Computed properties of KAuO2 (P-3m1)

KAuO2 was built from AgAuO2 (P-3m1; itself made from ScAgSe2 by substitution) by replacing Ag by K.

Method
We optimised the atoms and lattice with plane-wave PBEsol in VASP, keeping the symmetry. For comparison we relaxed it with the machine-learned potential MACE-MPA-0.

Computing times, on virtual CPUs of a shared server
Method | k-points | One run
PBEsol (VASP) | 13×13×7 | 3.6 min on 1 CPU
MACE-MPA-0 | n/a | under 1 s on 1 CPU
One run is the wall time to compute the 4-atom cell from scratch, at fixed geometry with those k-points, plus any analysis of its bands, orbitals and charges, which differs between methods.

A machine-learned potential finds that this structure, once disturbed, distorts and gains at least 463 meV per atom. The density of states is a broadened average over interpolated bands, and can be 20% or more from the value at the Fermi level itself. The Fermi velocity is from interpolated bands, which at times puts it 10 to 20% too low.

Properties
Property | Method and value
Formation energy (eV/atom) | PBEsol gives −0.436, MACE-MPA-0 gives −0.513
Volume per atom (Å³) | PBEsol gives 15.26, MACE-MPA-0 gives 15.73
Density of states at E_F (states/eV per atom) | PBEsol gives 0.49
Mean Fermi velocity (10⁵ m/s) | PBEsol gives 2.7

It has no band gap in PBEsol, and the states at the Fermi level are mainly Au d and O p.

Stability
At 0 K, MACE-MPA-0 finds it unstable, with imaginary vibration at the zone centre (down to 251i cm⁻¹).

Structure
The crystal is trigonal (P-3m1). Its primitive cell in extended XYZ format, in Å:
4
Lattice="3.4337 0 0 -1.7169 2.9737 0 0 0 5.9793" pbc="T T T"
O 0 1.982 0.968
O 1.717 0.991 5.011
K 0 0 2.99
Au 0 0 0